Relaxed structures: In4PAs3

In In4PAs3, every P atom was replaced by N or Sb. Each began in the structure of In4PAs3, and the atoms and the lattice relaxed within its symmetry.

In4NAs3 (Pmm2), relaxed in LDA (GPAW):
{"group": "Pmm2", "cell": {"a": 4.043, "b": 8.202, "c": 5.678}, "sites": [["As", "1a", 0, 0, 0.7532], ["As", "2h", 0.5, 0.2716, 0.2529], ["In", "1c", 0.5, 0, 0.4721], ["In", "1d", 0.5, 0.5, 0.5697], ["In", "2g", 0, 0.2845, 0.9731], ["N", "1b", 0, 0.5, 0.753]]}

In4SbAs3 (Pmm2), relaxed in LDA (GPAW):
{"group": "Pmm2", "cell": {"a": 4.328, "b": 8.664, "c": 6.118}, "sites": [["As", "1a", 0, 0, 0.7499], ["As", "2h", 0.5, 0.2425, 0.2503], ["In", "1c", 0.5, 0, 0.5081], ["In", "1d", 0.5, 0.5, 0.4747], ["In", "2g", 0, 0.2383, 0.0081], ["Sb", "1b", 0, 0.5, 0.7505]]}
